Relaxed structures: SrCo2Si2

One point defect at a time was put into SrCo2Si2: Si vacancy; Co vacancy; Si-on-Co antisite. The perfect cell has 25 atoms. Its lattice was held, and the atoms relaxed.

SrCo2Si2 (I4/mmm), relaxed in r2SCAN (our DFT code):
{"group": "I4/mmm", "cell": {"a": 3.904, "c": 10.857}, "sites": [["Co", "4d", 0, 0.5, 0.25], ["Si", "4e", 0, 0, 0.3514], ["Sr", "2a", 0, 0, 0]]}

SrCo2Si2 (I4/mmm), relaxed in GAM (VASP) (doubtful: it relaxed to a cell whose proportions differ from the given one's by over 8%):
{"group": "I4/mmm", "cell": {"a": 3.967, "c": 9.879}, "sites": [["Co", "4d", 0, 0.5, 0.25], ["Si", "4e", 0, 0, 0.3654], ["Sr", "2a", 0, 0, 0]]}

A neutral Si vacancy in SrCo2Si2 (I4/mmm), 25-atom cell, relaxed in r2SCAN (our DFT code):
{"group": "I4", "cell": {"a": 8.729, "c": 10.857}, "sites": [["Co", "4b", 0, 0.5, 0.1496], ["Co", "8c", 0.0986, 0.203, 0.1529], ["Co", "8c", 0.1001, 0.198, 0.6457], ["Si", "2a", 0, 0, 0.0587], ["Si", "8c", 0.0985, 0.7008, 0.5512], ["Si", "8c", 0.1048, 0.6977, 0.2485], ["Sr", "2a", 0, 0, 0.3995], ["Sr", "8c", 0.0981, 0.7047, 0.898]]}

A neutral Si vacancy in SrCo2Si2 (I4/mmm), 25-atom cell, relaxed in PBEsol (our DFT code):
{"group": "I4", "cell": {"a": 8.712, "c": 10.465}, "sites": [["Co", "4b", 0, 0.5, 0.1491], ["Co", "8c", 0.0989, 0.195, 0.6462], ["Co", "8c", 0.0993, 0.2044, 0.1537], ["Si", "2a", 0, 0, 0.0591], ["Si", "8c", 0.098, 0.7005, 0.5444], ["Si", "8c", 0.1049, 0.6968, 0.2543], ["Sr", "2a", 0, 0, 0.3983], ["Sr", "8c", 0.0978, 0.7065, 0.8982]]}

A neutral Si vacancy in SrCo2Si2 (I4/mmm), 25-atom cell, relaxed in GAM (VASP) (doubtful: it relaxed to a cell whose proportions differ from the given one's by over 8%):
{"group": "I4", "cell": {"a": 8.872, "c": 9.879}, "sites": [["Co", "4b", 0, 0.5, 0.1497], ["Co", "8c", 0.102, 0.2058, 0.1552], ["Co", "8c", 0.1041, 0.2041, 0.6428], ["Si", "2a", 0, 0, 0.0662], ["Si", "8c", 0.0967, 0.6988, 0.5333], ["Si", "8c", 0.1, 0.6977, 0.2659], ["Sr", "2a", 0, 0, 0.3984], ["Sr", "8c", 0.097, 0.7102, 0.8976]]}

A neutral Co vacancy in SrCo2Si2 (I4/mmm), 25-atom cell, relaxed in r2SCAN (our DFT code):
{"group": "I-4", "cell": {"a": 8.729, "c": 10.857}, "sites": [["Co", "2b", 0, 0, 0.5], ["Co", "8g", 0.1005, 0.6892, 0.0031], ["Co", "8g", 0.103, 0.699, 0.4944], ["Si", "4f", 0, 0.5, 0.1134], ["Si", "8g", 0.0935, 0.1855, 0.924], ["Si", "8g", 0.0954, 0.201, 0.5985], ["Sr", "2d", 0, 0.5, 0.75], ["Sr", "8g", 0.1053, 0.1965, 0.2502]]}

A neutral Co vacancy in SrCo2Si2 (I4/mmm), 25-atom cell, relaxed in PBEsol (our DFT code):
{"group": "I-4", "cell": {"a": 8.712, "c": 10.465}, "sites": [["Co", "2b", 0, 0, 0.5], ["Co", "8g", 0.1004, 0.688, 0.0025], ["Co", "8g", 0.1034, 0.6985, 0.4951], ["Si", "4f", 0, 0.5, 0.1191], ["Si", "8g", 0.0928, 0.1827, 0.9206], ["Si", "8g", 0.0959, 0.2002, 0.6035], ["Sr", "2d", 0, 0.5, 0.75], ["Sr", "8g", 0.1059, 0.1965, 0.2505]]}

A neutral Co vacancy in SrCo2Si2 (I4/mmm), 25-atom cell, relaxed in GAM (VASP) (doubtful: it relaxed to a cell whose proportions differ from the given one's by over 8%):
{"group": "I-4", "cell": {"a": 8.872, "c": 9.879}, "sites": [["Co", "2b", 0, 0, 0.5], ["Co", "8g", 0.0993, 0.6847, 0.0011], ["Co", "8g", 0.109, 0.6957, 0.4963], ["Si", "4f", 0, 0.5, 0.1243], ["Si", "8g", 0.0809, 0.1558, 0.9359], ["Si", "8g", 0.0953, 0.2005, 0.6031], ["Sr", "2d", 0, 0.5, 0.75], ["Sr", "8g", 0.1073, 0.198, 0.2556]]}

A neutral Si-on-Co antisite in SrCo2Si2 (I4/mmm), 25-atom cell, relaxed in r2SCAN (our DFT code):
{"group": "I-4", "cell": {"a": 8.729, "c": 10.857}, "sites": [["Co", "2b", 0, 0, 0.5], ["Co", "8g", 0.0985, 0.7035, 0.9982], ["Co", "8g", 0.1025, 0.7024, 0.5005], ["Si", "2a", 0, 0, 0], ["Si", "4f", 0, 0.5, 0.0941], ["Si", "8g", 0.0988, 0.2016, 0.6012], ["Si", "8g", 0.1048, 0.2076, 0.8889], ["Sr", "2d", 0, 0.5, 0.75], ["Sr", "8g", 0.097, 0.2028, 0.2497]]}

A neutral Si-on-Co antisite in SrCo2Si2 (I4/mmm), 25-atom cell, relaxed in PBEsol (our DFT code):
{"group": "I-4", "cell": {"a": 8.712, "c": 10.465}, "sites": [["Co", "2b", 0, 0, 0.5], ["Co", "8g", 0.0988, 0.7045, 0.9977], ["Co", "8g", 0.1031, 0.7032, 0.5012], ["Si", "2a", 0, 0, 0], ["Si", "4f", 0, 0.5, 0.0969], ["Si", "8g", 0.0986, 0.2017, 0.6079], ["Si", "8g", 0.1045, 0.2077, 0.8822], ["Sr", "2d", 0, 0.5, 0.75], ["Sr", "8g", 0.0963, 0.2039, 0.2499]]}

A neutral Si-on-Co antisite in SrCo2Si2 (I4/mmm), 25-atom cell, relaxed in GAM (VASP) (doubtful: it relaxed to a cell whose proportions differ from the given one's by over 8%):
{"group": "I-4", "cell": {"a": 8.872, "c": 9.879}, "sites": [["Co", "2b", 0, 0, 0.5], ["Co", "8g", 0.0984, 0.7024, 0.999], ["Co", "8g", 0.1024, 0.7015, 0.5001], ["Si", "2a", 0, 0, 0], ["Si", "4f", 0, 0.5, 0.1106], ["Si", "8g", 0.0991, 0.2018, 0.6146], ["Si", "8g", 0.1028, 0.2044, 0.8778], ["Sr", "2d", 0, 0.5, 0.75], ["Sr", "8g", 0.0981, 0.2014, 0.2506]]}
